Relaxed structures: BaAu2SnS2Se2

In BaAu2SnS2Se2, every S atom was replaced by O or Te. Each began in the structure of BaAu2SnS2Se2, and the atoms and the lattice relaxed within its symmetry.

BaAu2SnS2Se2 (C2), relaxed in HSE06 (our DFT code):
{"group": "C2", "cell": {"a": 10.566, "b": 8.281, "c": 6.69, "beta": 128.09}, "sites": [["Au", "4c", 0.181, 0.0046, 0.1662], ["Ba", "2a", 0, 0.5028, 0], ["S", "4c", 0.1753, 0.1671, 0.8778], ["Se", "4c", 0.1829, 0.8291, 0.4616], ["Sn", "2b", 0, 0.0032, 0.5]]}

BaAu2SnS2Se2 (C2), relaxed in BEEF-vdW (VASP):
{"group": "C2", "cell": {"a": 10.634, "b": 8.485, "c": 6.761, "beta": 128.31}, "sites": [["Au", "4c", 0.1861, 0.0046, 0.1707], ["Ba", "2a", 0, 0.5054, 0], ["S", "4c", 0.1769, 0.1668, 0.8797], ["Se", "4c", 0.1863, 0.8284, 0.4641], ["Sn", "2b", 0, 0.0024, 0.5]]}

BaAu2SnS2Se2 (C2), relaxed in B1WC (VASP):
{"group": "C2", "cell": {"a": 10.437, "b": 7.845, "c": 6.65, "beta": 127.91}, "sites": [["Au", "4c", 0.1777, 0.0072, 0.1616], ["Ba", "2a", 0, 0.4926, 0], ["S", "4c", 0.1755, 0.1785, 0.8768], ["Se", "4c", 0.1814, 0.8194, 0.4574], ["Sn", "2b", 0, 0.0045, 0.5]]}

BaAu2SnO2Se2 (C2), relaxed in PBEsol (our DFT code):
{"group": "C2", "cell": {"a": 9.013, "b": 9.774, "c": 6.176, "beta": 132.33}, "sites": [["Au", "4c", 0.2215, 0.9895, 0.1886], ["Ba", "2a", 0, 0.6492, 0], ["O", "4c", 0.166, 0.094, 0.8529], ["Se", "4c", 0.2127, 0.3587, 0.4275], ["Sn", "2b", 0, 0.9737, 0.5]]}

BaAu2SnO2Se2 (C2), relaxed in r2SCAN (our DFT code):
{"group": "C2", "cell": {"a": 9.134, "b": 9.809, "c": 6.221, "beta": 131.05}, "sites": [["Au", "4c", 0.2161, 0.9901, 0.1799], ["Ba", "2a", 0, 0.6426, 0], ["O", "4c", 0.1645, 0.0936, 0.8471], ["Se", "4c", 0.2265, 0.3593, 0.4445], ["Sn", "2b", 0, 0.9788, 0.5]]}

BaAu2SnO2Se2 (C2), relaxed in BEEF-vdW (VASP):
{"group": "C2", "cell": {"a": 9.394, "b": 10.139, "c": 6.355, "beta": 132.03}, "sites": [["Au", "4c", 0.2203, 0.9903, 0.1849], ["Ba", "2a", 0, 0.6426, 0], ["O", "4c", 0.1717, 0.0915, 0.8514], ["Se", "4c", 0.2301, 0.3612, 0.447], ["Sn", "2b", 0, 0.9788, 0.5]]}

BaAu2SnTe2Se2 (C2), relaxed in PBEsol (our DFT code) (doubtful: it relaxed to a cell whose proportions differ from the given one's by over 8%):
{"group": "C2", "cell": {"a": 11.013, "b": 7.987, "c": 7.114, "beta": 128.86}, "sites": [["Au", "4c", 0.1694, 0.0203, 0.1523], ["Ba", "2a", 0, 0.4662, 0], ["Se", "4c", 0.1847, 0.1875, 0.8783], ["Sn", "2b", 0, 0.002, 0.5], ["Te", "4c", 0.1785, 0.8043, 0.4374]]}

BaAu2SnTe2Se2 (C2), relaxed in r2SCAN (our DFT code) (doubtful: two programs disagree under PBEsol):
{"group": "C2", "cell": {"a": 11.124, "b": 8.406, "c": 7.141, "beta": 128.39}, "sites": [["Au", "4c", 0.1704, 0.0101, 0.1514], ["Ba", "2a", 0, 0.4805, 0], ["Se", "4c", 0.1777, 0.1778, 0.8772], ["Sn", "2b", 0, 0.0046, 0.5], ["Te", "4c", 0.1796, 0.8158, 0.4442]]}

BaAu2SnTe2Se2 (C2), relaxed in BEEF-vdW (VASP):
{"group": "C2", "cell": {"a": 11.115, "b": 8.895, "c": 7.177, "beta": 128.81}, "sites": [["Au", "4c", 0.1829, 0.0055, 0.1633], ["Ba", "2a", 0, 0.4971, 0], ["Se", "4c", 0.1802, 0.1715, 0.8807], ["Sn", "2b", 0, 0.002, 0.5], ["Te", "4c", 0.1873, 0.8197, 0.4542]]}

BaAu2SnTe2Se2 (C2), relaxed in B1WC (VASP):
{"group": "C2", "cell": {"a": 10.977, "b": 8.124, "c": 7.073, "beta": 128.73}, "sites": [["Au", "4c", 0.1712, 0.0152, 0.1531], ["Ba", "2a", 0, 0.473, 0], ["Se", "4c", 0.1815, 0.1836, 0.877], ["Sn", "2b", 0, 0.0034, 0.5], ["Te", "4c", 0.1782, 0.8093, 0.4405]]}
